Relaxed structures: CdO

In CdO, a fraction x of the Cd atoms was replaced by Mg. Every composition used one cell of 8 atoms with 4 of these sites, and the atoms and the lattice relaxed.

MgCd3O4 (Pm-3m), unstable to distortion according to a learned potential, relaxed in PBE (VASP):
{"group": "Pm-3m", "cell": {"a": 4.692}, "sites": [["Cd", "3c", 0, 0.5, 0.5], ["Mg", "1a", 0, 0, 0], ["O", "1b", 0.5, 0.5, 0.5], ["O", "3d", 0, 0, 0.5]]}

MgCdO2 (P4/mmm), relaxed in PBE (VASP):
{"group": "P4/mmm", "cell": {"a": 3.241, "c": 4.58}, "sites": [["Cd", "1d", 0.5, 0.5, 0.5], ["Mg", "1a", 0, 0, 0], ["O", "1b", 0, 0, 0.5], ["O", "1c", 0.5, 0.5, 0]]}
